Computed properties of Ge2Sb4Se3Te5 (R3m)

The starting structure is that of GeSb2Te4 (R-3m), with 3/8 of the Te replaced by Se in one ordered arrangement.

rev-vdW-DF2: plane-wave DFT (VASP), gave the structure
r2SCAN+rVV10: meta-GGA DFT (VASP), relaxed for itself

Computing times, on virtual CPUs of a shared server
Method | k-points | One run
rev-vdW-DF2 (VASP) | 8×8×8 | 7.7 min on 16 CPUs
r2SCAN+rVV10 (VASP) | 8×8×8 | 35 min on 16 CPUs
One run is the wall time to compute the 14-atom cell from scratch, at fixed geometry with those k-points, plus any analysis of its bands, orbitals and charges, which differs between methods.

The density of states is a broadened average over interpolated bands, and can be 20% or more from the value at the Fermi level itself.

The crystal is trigonal (R3m). Its primitive cell in extended XYZ format, in Å:
14
Lattice="2.0973 3.6326 0 -2.0973 3.6326 0 0 -2.4217 25.8622" pbc="T T T"
Ge 0 0 0.21
Ge 0 2.422 12.865
Se 0 2.422 1.489
Se 0 4.843 3.565
Se 0 2.422 24.385
Sb 0 0 5.033
Sb 0 2.422 7.126
Sb 0 2.422 18.702
Sb 0 4.843 20.816
Te 0 0 16.905
Te 0 0 22.628
Te 0 0 11.007
Te 0 4.843 8.944
Te 0 4.843 14.427

Formation energy (eV/atom): rev-vdW-DF2 gives −0.031
Volume per atom (Å³): rev-vdW-DF2 gives 28.15, r2SCAN+rVV10 gives 28.00
Density of states within 0.4 eV of E_F (states/eV per atom): rev-vdW-DF2 gives 0.37, r2SCAN+rVV10 gives 0.32

It has no band gap in rev-vdW-DF2, and the states at the Fermi level are mainly Te p, Se p and Sb p.